Computed properties of LiCaN (P42/mmc)

LiCaN was derived from LiSrN (P42/mmc) by replacing Sr by Ca.

VASP relaxed the cell in r2SCAN, with PBE PAW potentials (Li_sv, N, Ca_sv), a 520 eV cutoff, Gaussian smearing of 0.1 eV. That geometry also served for G0W0@r2SCAN (VASP).

Computing times, on virtual CPUs of a shared Intel Xeon server
Method | k-points | One run
r2SCAN (VASP) | 10×10×6 | 3.4 min on 1 CPU
r2SCAN+rVV10 (VASP) | 10×10×6 | 4.2 min on 1 CPU
HSE03 (VASP) | 6×6×3 | 5.3 min on 8 CPUs
HSE06 (VASP) | 10×10×6 | 11 min on 16 CPUs
G0W0@r2SCAN (VASP) | 4×4×2 | 6.8 min on 16 CPUs
evGW0@r2SCAN (VASP) | 4×4×2 | 7.3 min on 16 CPUs
One run is the wall time to compute the 6-atom cell from scratch, at fixed geometry with those k-points, plus any analysis of its bands, orbitals and charges, which differs between methods. HSE06 (VASP) takes its exact exchange from every second k-point along each axis.

The G0W0@r2SCAN gap is rough, as its basis and k-mesh aren't fully converged. A mobility here is the drift mobility that phonons alone allow, with no impurities, defects or alloy disorder; a Hall mobility can be 0.6 to 2 times that. It is from the Boltzmann equation at the r2SCAN geometry, with bands fitted to a separate HSE06 run and spin–orbit coupling added. The phonons and couplings are PBEsol's, as the program for them takes no meta-GGA. The phonons are adjusted to match the speeds of sound and zone-centre vibrations of r2SCAN (VASP), and PBEsol's permittivity is lowered by a rule tuned to measured ones. In tests with r2SCAN the mobility was 0.7 to 1.2 times the highest measured one for the purest crystals (Si, Ge, GaAs and InP). Across 33 crystals this ratio was typically 1.3, as it was with PBEsol, and between 0.8 and 5 in four cases out of five. A change of under about 10% can be numerical.

Method | Band gap (eV) | Formation energy (eV/atom) | Volume per atom (Å³) | Electron mobility at 300 K (mean over directions), in cm²/(V s)
r2SCAN | 1.52 | −0.789 | 15.43 | 244
G0W0@r2SCAN | 2.10 | n/a | n/a | n/a

In r2SCAN the gap is indirect; the valence edge is mainly N p; the conduction edge is mainly N s and Ca s. The self-consistent evGW0@r2SCAN in the program VASP gives a band gap of 2.19 eV. Local-orbital LDA in the program SIESTA disagrees on the formation energy, giving −1.090 eV/atom.

A sample of this composition has been made, with a cell that fits Pnma (Jesche et al., 2018).

At 0 K, r2SCAN finds no imaginary vibration at the zone centre.

The crystal is tetragonal, P42/mmc (No. 131), with a = 3.796 Å, c = 6.424 Å. Its sites are Li 2a (0, 0, 0); N 2c (0, 1/2, 0); Ca 2f (1/2, 1/2, 1/4).